Monoclinic La3GaC from first principles

The starting structure is a calculated one from the Alexandria database (agm005754872).

VASP relaxed the cell in r2SCAN, with PBE PAW potentials (C, Ga_d, La), a 520 eV cutoff, Gaussian smearing of 0.1 eV. That geometry also served for TM (VASP). A copy was also relaxed with PBEsol (VASP) and the machine-learned potential SevenNet-0.

Computing times, on virtual CPUs of a shared Intel Xeon server
Method | k-points | One run
r2SCAN (VASP) | 8×8×4 | 3.3 min on 16 CPUs
PBEsol (VASP) | 8×8×4 | 4.2 min on 8 CPUs
TM (VASP) | 8×8×4 | 50 min on 8 CPUs
SevenNet-0 | n/a | under 1 s on 1 CPU
One run is the wall time to compute the 10-atom cell from scratch, at fixed geometry with those k-points, plus any analysis of its bands, orbitals and charges, which differs between methods.

The formation energy's elemental references include diamond-cubic C. TM is Tao and Mo's meta-GGA, which comes from an expansion of the density matrix. The density of states is a broadened average over interpolated bands, and can be 20% or more from the value at the Fermi level itself.

The crystal is monoclinic (C2/m). Its primitive cell in extended XYZ format, in Å:
10
Lattice="0 -3.8087 0 -7.837 1.9044 0.0261 0.5309 0 -8.8922" pbc="T T T"
C -4.279 -1.904 -7.504
C -3.027 0 -1.362
Ga -1.03 -1.904 -4.981
Ga -6.276 0 -3.885
La -6.693 -1.904 -6.49
La -0.613 0 -2.376
La -3.724 -1.904 -3.001
La -3.582 0 -5.865
La -1.872 -1.904 -8.549
La -5.434 0 -0.317

Property | r2SCAN | PBEsol | SevenNet-0 | TM
Formation energy (eV/atom) | −0.400 | −0.288 | −0.306 | n/a
Volume per atom (Å³) | 26.54 | 25.04 | 27.61 | n/a
Bulk modulus (GPa) | n/a | n/a | 47 | n/a
Density of states within 0.4 eV of E_F (states/eV per atom) | 0.77 | 0.80 | n/a | 0.85

It has no band gap in r2SCAN, and the states at the Fermi level are mainly La d.

At 0 K, SevenNet-0 finds no imaginary vibration in a supercell of 80 atoms.